TiHgS2 (R-3m)

This crystal was built from ZrHgS2 (R-3m) by replacing Zr by Ti.

VASP relaxed the cell in r2SCAN, with PBE PAW potentials (S, Ti_sv, Hg), a 450 eV cutoff, Gaussian smearing of 0.1 eV. That geometry also served for RPA@r2SCAN (VASP). A copy was also relaxed with PBEsol (Quantum ESPRESSO).

Computing times, on virtual CPUs of a shared Intel Xeon server
Method | k-points | One run
r2SCAN (VASP) | 11×11×11 | not given
PBEsol (Quantum ESPRESSO) | 11×11×11 | 2.3 min on 6 CPUs
M11-L (VASP) | 11×11×11 | not given
HSE06 (VASP) | 6×6×6 | not given
RPA@r2SCAN (VASP) | n/a | not given
One run is the wall time to compute the 4-atom cell from scratch, at fixed geometry with those k-points, plus any analysis of its bands, orbitals and charges, which differs between methods. The RPA's time for a cell covers about twenty starts of its program, on the primitive cell and several k-meshes, which count as one run.

The formation energy's elemental references include the S8 molecule. The RPA's numerical error is about 5 meV per atom in a crystal with a clear gap and 15 in one without, or at times three times that, so it doesn't resolve smaller differences. The Fermi velocity is from interpolated bands, which at times puts it 10 to 20% too low. The density of states is a broadened average over interpolated bands, and can be 20% or more from the value at the Fermi level itself.

The crystal is trigonal (R-3m). Its primitive cell in POSCAR format:
TiHgS2
1.0
-3.407 0 0
1.7035 -2.9505 0
1.7035 0.9835 8.8175
S Ti Hg
2 1 1
Direct
0.4404 0.2202 0.6606
0.5596 0.7798 0.3394
0 0.5 0.5
0 0 0

Formation energy (eV/atom): r2SCAN gives −1.135, PBEsol gives −1.017, RPA@r2SCAN gives −1.115
Volume per atom (Å³): r2SCAN gives 22.16, PBEsol gives 20.12
Density of states at E_F (states/eV per atom): r2SCAN gives 0.22, PBEsol gives 0.25
Mean Fermi velocity (10⁵ m/s): r2SCAN gives 2.7, PBEsol gives 3.3

It has no band gap in r2SCAN, and the states at the Fermi level are mainly Ti d and Hg s. M11-L in the program VASP disagrees on the density of states at E_F, giving 0.46 states/eV per atom.

At 0 K, the machine-learned potential PET-OMAD-S finds no imaginary vibration in a supercell of 64 atoms.